Relaxed structures: MgZn3S4

In MgZn3S4, one S atom in 24 (site 7 of 8) was replaced by P, Cl or Br. All runs used one cell of 48 atoms, in which the atoms and the lattice relaxed.

MgZn3S4 (P3m1), relaxed in r2SCAN:
{"group": "P3m1", "cell": {"a": 3.853, "c": 25.277}, "sites": [["Mg", "1b", "1/3", "2/3", 0.6213], ["Mg", "1c", "2/3", "1/3", 0.7543], ["S", "1a", 0, 0, 0.0963], ["S", "1a", 0, 0, 0.5859], ["S", "1b", "1/3", "2/3", 0.3412], ["S", "1b", "1/3", "2/3", 0.7182], ["S", "1b", "1/3", "2/3", 0.9741], ["S", "1c", "2/3", "1/3", 0.2186], ["S", "1c", "2/3", "1/3", 0.4635], ["S", "1c", "2/3", "1/3", 0.8513], ["Zn", "1a", 0, 0, 0.004], ["Zn", "1a", 0, 0, 0.4936], ["Zn", "1b", "1/3", "2/3", 0.2488], ["Zn", "1b", "1/3", "2/3", 0.8819], ["Zn", "1c", "2/3", "1/3", 0.1263], ["Zn", "1c", "2/3", "1/3", 0.3712]]}

P substituting for S (site 7 of 8) in MgZn3S4 (P3m1), 1 in 24, spin-polarized, relaxed in r2SCAN:
{"group": "P31m", "cell": {"a": 6.666, "c": 25.451}, "sites": [["Mg", "1a", 0, 0, 0.3847], ["Mg", "2b", "1/3", "2/3", 0.3791], ["Mg", "3c", 0, 0.3351, 0.2429], ["P", "1a", 0, 0, 0.2867], ["S", "1a", 0, 0, 0.0249], ["S", "1a", 0, 0, 0.6598], ["S", "2b", "1/3", "2/3", 0.0244], ["S", "2b", "1/3", "2/3", 0.2815], ["S", "2b", "1/3", "2/3", 0.6595], ["S", "3c", 0, 0.3319, 0.538], ["S", "3c", 0, 0.3335, 0.7815], ["S", "3c", 0, 0.3345, 0.1466], ["S", "3c", 0, 0.6616, 0.4165], ["S", "3c", 0, 0.6668, 0.9031], ["Zn", "1a", 0, 0, 0.1166], ["Zn", "1a", 0, 0, 0.7515], ["Zn", "2b", "1/3", "2/3", 0.1157], ["Zn", "2b", "1/3", "2/3", 0.7513], ["Zn", "3c", 0, 0.333, 0.6296], ["Zn", "3c", 0, 0.3335, 0.8731], ["Zn", "3c", 0, 0.6643, 0.508], ["Zn", "3c", 0, 0.6672, 0.9946]]}

P substituting for S (site 7 of 8) in MgZn3S4 (P3m1), 1 in 24, spin-polarized, relaxed in PBEsol:
{"group": "P31m", "cell": {"a": 6.623, "c": 25.36}, "sites": [["Mg", "1a", 0, 0, 0.6147], ["Mg", "2b", "1/3", "2/3", 0.6209], ["Mg", "3c", 0, 0.6667, 0.7579], ["P", "1a", 0, 0, 0.7127], ["S", "1a", 0, 0, 0.3398], ["S", "1a", 0, 0, 0.9757], ["S", "2b", "1/3", "2/3", 0.3401], ["S", "2b", "1/3", "2/3", 0.7185], ["S", "2b", "1/3", "2/3", 0.9762], ["S", "3c", 0, 0.3332, 0.0972], ["S", "3c", 0, 0.3391, 0.5824], ["S", "3c", 0, 0.6656, 0.8545], ["S", "3c", 0, 0.6665, 0.2184], ["S", "3c", 0, 0.6683, 0.4612], ["Zn", "1a", 0, 0, 0.2483], ["Zn", "1a", 0, 0, 0.8842], ["Zn", "2b", "1/3", "2/3", 0.2485], ["Zn", "2b", "1/3", "2/3", 0.8851], ["Zn", "3c", 0, 0.3328, 0.0058], ["Zn", "3c", 0, 0.3358, 0.4912], ["Zn", "3c", 0, 0.6665, 0.1271], ["Zn", "3c", 0, 0.667, 0.3699]]}

Cl substituting for S (site 7 of 8) in MgZn3S4 (P3m1), 1 in 24, spin-polarized, relaxed in r2SCAN:
{"group": "P31m", "cell": {"a": 6.684, "c": 25.432}, "sites": [["Cl", "1a", 0, 0, 0.7172], ["Mg", "1a", 0, 0, 0.613], ["Mg", "2b", "1/3", "2/3", 0.6198], ["Mg", "3c", 0, 0.6496, 0.7579], ["S", "1a", 0, 0, 0.3407], ["S", "1a", 0, 0, 0.9753], ["S", "2b", "1/3", "2/3", 0.3409], ["S", "2b", "1/3", "2/3", 0.717], ["S", "2b", "1/3", "2/3", 0.9755], ["S", "3c", 0, 0.3332, 0.0972], ["S", "3c", 0, 0.3365, 0.5845], ["S", "3c", 0, 0.6666, 0.2188], ["S", "3c", 0, 0.6675, 0.4625], ["S", "3c", 0, 0.6675, 0.8524], ["Zn", "1a", 0, 0, 0.2485], ["Zn", "1a", 0, 0, 0.8839], ["Zn", "2b", "1/3", "2/3", 0.2486], ["Zn", "2b", "1/3", "2/3", 0.884], ["Zn", "3c", 0, 0.3333, 0.0055], ["Zn", "3c", 0, 0.3346, 0.4911], ["Zn", "3c", 0, 0.6666, 0.1269], ["Zn", "3c", 0, 0.6669, 0.3701]]}

Cl substituting for S (site 7 of 8) in MgZn3S4 (P3m1), 1 in 24, spin-polarized, relaxed in PBEsol:
{"group": "P31m", "cell": {"a": 6.641, "c": 25.351}, "sites": [["Cl", "1a", 0, 0, 0.7166], ["Mg", "1a", 0, 0, 0.6127], ["Mg", "2b", "1/3", "2/3", 0.6197], ["Mg", "3c", 0, 0.6506, 0.7588], ["S", "1a", 0, 0, 0.3402], ["S", "1a", 0, 0, 0.9761], ["S", "2b", "1/3", "2/3", 0.3404], ["S", "2b", "1/3", "2/3", 0.7169], ["S", "2b", "1/3", "2/3", 0.9763], ["S", "3c", 0, 0.3332, 0.0975], ["S", "3c", 0, 0.3372, 0.583], ["S", "3c", 0, 0.6666, 0.2187], ["S", "3c", 0, 0.6674, 0.8537], ["S", "3c", 0, 0.6675, 0.4616], ["Zn", "1a", 0, 0, 0.2483], ["Zn", "1a", 0, 0, 0.8848], ["Zn", "2b", "1/3", "2/3", 0.2484], ["Zn", "2b", "1/3", "2/3", 0.8849], ["Zn", "3c", 0, 0.3333, 0.0061], ["Zn", "3c", 0, 0.3345, 0.4904], ["Zn", "3c", 0, 0.6666, 0.1271], ["Zn", "3c", 0, 0.6669, 0.3696]]}

Br substituting for S (site 7 of 8) in MgZn3S4 (P3m1), 1 in 24, spin-polarized, relaxed in r2SCAN:
{"group": "P31m", "cell": {"a": 6.696, "c": 25.5}, "sites": [["Br", "1a", 0, 0, 0.2838], ["Mg", "1a", 0, 0, 0.392], ["Mg", "2b", "1/3", "2/3", 0.3805], ["Mg", "3c", 0, 0.363, 0.2402], ["S", "1a", 0, 0, 0.024], ["S", "1a", 0, 0, 0.6597], ["S", "2b", "1/3", "2/3", 0.0234], ["S", "2b", "1/3", "2/3", 0.2832], ["S", "2b", "1/3", "2/3", 0.6595], ["S", "3c", 0, 0.3318, 0.5383], ["S", "3c", 0, 0.3335, 0.7811], ["S", "3c", 0, 0.3335, 0.1463], ["S", "3c", 0, 0.6605, 0.4168], ["S", "3c", 0, 0.6669, 0.9023], ["Zn", "1a", 0, 0, 0.1154], ["Zn", "1a", 0, 0, 0.7518], ["Zn", "2b", "1/3", "2/3", 0.1145], ["Zn", "2b", "1/3", "2/3", 0.7516], ["Zn", "3c", 0, 0.333, 0.6306], ["Zn", "3c", 0, 0.3335, 0.8728], ["Zn", "3c", 0, 0.664, 0.51], ["Zn", "3c", 0, 0.6671, 0.9938]]}

Br substituting for S (site 7 of 8) in MgZn3S4 (P3m1), 1 in 24, spin-polarized, relaxed in PBEsol:
{"group": "P31m", "cell": {"a": 6.65, "c": 25.426}, "sites": [["Br", "1a", 0, 0, 0.7155], ["Mg", "1a", 0, 0, 0.6072], ["Mg", "2b", "1/3", "2/3", 0.6196], ["Mg", "3c", 0, 0.6382, 0.7608], ["S", "1a", 0, 0, 0.3397], ["S", "1a", 0, 0, 0.9768], ["S", "2b", "1/3", "2/3", 0.34], ["S", "2b", "1/3", "2/3", 0.7168], ["S", "2b", "1/3", "2/3", 0.9774], ["S", "3c", 0, 0.3331, 0.098], ["S", "3c", 0, 0.3409, 0.5817], ["S", "3c", 0, 0.6665, 0.2187], ["S", "3c", 0, 0.6665, 0.8551], ["S", "3c", 0, 0.6684, 0.4607], ["Zn", "1a", 0, 0, 0.248], ["Zn", "1a", 0, 0, 0.8855], ["Zn", "2b", "1/3", "2/3", 0.2482], ["Zn", "2b", "1/3", "2/3", 0.8864], ["Zn", "3c", 0, 0.3329, 0.0068], ["Zn", "3c", 0, 0.3361, 0.4892], ["Zn", "3c", 0, 0.6665, 0.1274], ["Zn", "3c", 0, 0.667, 0.3689]]}
